Relaxed structures: HfZrTi2Se8

One point defect at a time was put into HfZrTi2Se8: Se vacancy (site 4 of 8); Ti vacancy (site 1 of 2); Hf-on-Ti antisite (site 2 of 2). The perfect cell has 24 atoms. Its lattice was held, and the atoms relaxed.

A neutral Se vacancy (site 4 of 8) in HfZrTi2Se8 (Pm), 24-atom cell, spin-polarized, relaxed in PBE (Quantum ESPRESSO):
23
Lattice="-7.731 0 0 -3.8655 1.9352 6.5642 0 8.7024 -6.298" pbc="T T T"
Hf -6.892 7.261 -4.675
Hf -2.772 7.261 -4.675
Se -4.832 8.324 -3.439
Se -8.697 8.35 -3.127
Se -6.663 5.517 -2.717
Se -3.001 5.517 -2.717
Ti -8.697 6.387 -1.489
Ti -4.832 6.871 -1.268
Se -8.697 3.936 -0.287
Se -4.832 4.165 -0.236
Se -4.832 9.363 -0.156
Se -6.952 7.032 0.298
Se -2.712 7.032 0.298
Se -6.693 1.237 0.515
Se -2.971 1.237 0.515
Ti -6.766 3.663 1.609
Ti -2.898 3.663 1.609
Se -8.697 4.967 2.74
Se -4.832 4.865 2.845
Se -6.856 2.293 3.784
Se -2.808 2.293 3.784
Zr -4.832 3.427 5.127
Zr -8.697 3.701 5.097

A neutral Ti vacancy (site 1 of 2) in HfZrTi2Se8 (Pm), 24-atom cell, relaxed in PBE (Quantum ESPRESSO):
23
Lattice="-7.731 0 0 -3.8655 1.9352 6.5642 0 8.7024 -6.298" pbc="T T T"
Hf -6.672 7.171 -5.079
Hf -2.991 7.171 -5.079
Se -4.832 8.274 -3.406
Se -6.73 5.65 -2.836
Se -2.934 5.65 -2.836
Se -8.697 7.141 -2.727
Ti -4.832 6.902 -1.158
Se -8.697 9.451 -0.361
Se -4.832 4.103 -0.278
Se -4.832 9.438 -0.259
Se -8.697 3.997 -0.244
Se -6.733 6.668 0.481
Se -2.931 6.668 0.481
Se -6.787 1.382 0.583
Se -2.877 1.382 0.583
Ti -6.779 3.906 1.568
Ti -2.885 3.906 1.568
Se -4.832 5.004 2.893
Se -8.697 5.129 2.96
Se -6.811 2.403 3.648
Se -2.853 2.403 3.648
Zr -4.832 3.51 5.133
Zr -8.697 3.531 5.201

A neutral Hf-on-Ti antisite (site 2 of 2) in HfZrTi2Se8 (Pm), 24-atom cell, relaxed in PBE (Quantum ESPRESSO):
24
Lattice="-7.731 0 0 -3.8655 1.9352 6.5642 0 8.7024 -6.298" pbc="T T T"
Hf -6.765 7.167 -4.858
Hf -2.899 7.192 -4.868
Se -8.696 8.3 -3.4
Se -4.833 8.3 -3.4
Se -6.765 5.711 -2.597
Se -2.899 5.707 -2.633
Ti -8.709 6.824 -1.296
Ti -4.821 6.824 -1.296
Se -8.769 4.022 -0.333
Se -4.761 4.022 -0.333
Se -8.704 9.28 -0.248
Se -4.826 9.28 -0.248
Se -6.765 1.292 0.502
Se -2.899 1.328 0.519
Se -6.765 6.625 0.57
Se -2.899 6.619 0.575
Hf -6.765 3.848 1.543
Ti -2.899 3.814 1.589
Se -8.77 5.009 2.923
Se -4.76 5.009 2.923
Se -2.899 2.293 3.645
Se -6.765 2.276 3.696
Zr -8.698 3.455 5.109
Zr -4.832 3.455 5.109
